Relaxed structures: Ti

In pure Ti, every Ti atom was replaced by Ni, Ag or Hf. Each began in the structure of Ti, and the atoms and the lattice relaxed within its symmetry.

Ti (Fm-3m), relaxed in PBEsol (Quantum ESPRESSO):
{"group": "Fm-3m", "cell": {"a": 4.055}, "sites": [["Ti", "4a", 0, 0, 0]]}

Ti (Fm-3m), relaxed in rev-vdW-DF2 (VASP):
{"group": "Fm-3m", "cell": {"a": 4.073}, "sites": [["Ti", "4a", 0, 0, 0]]}

Ti (Fm-3m), relaxed in LAK (VASP):
{"group": "Fm-3m", "cell": {"a": 4.175}, "sites": [["Ti", "4a", 0, 0, 0]]}

Ni (Fm-3m), spin-polarized, relaxed in rev-vdW-DF2 (VASP):
{"group": "Fm-3m", "cell": {"a": 3.492}, "sites": [["Ni", "4a", 0, 0, 0]]}

Ag (Fm-3m), relaxed in rev-vdW-DF2 (VASP):
{"group": "Fm-3m", "cell": {"a": 4.096}, "sites": [["Ag", "4a", 0, 0, 0]]}

Hf (Fm-3m), relaxed in PBEsol (Quantum ESPRESSO):
{"group": "Fm-3m", "cell": {"a": 4.424}, "sites": [["Hf", "4a", 0, 0, 0]]}

Hf (Fm-3m), relaxed in rev-vdW-DF2 (VASP):
{"group": "Fm-3m", "cell": {"a": 4.438}, "sites": [["Hf", "4a", 0, 0, 0]]}

Hf (Fm-3m), relaxed in LAK (VASP):
{"group": "Fm-3m", "cell": {"a": 4.553}, "sites": [["Hf", "4a", 0, 0, 0]]}
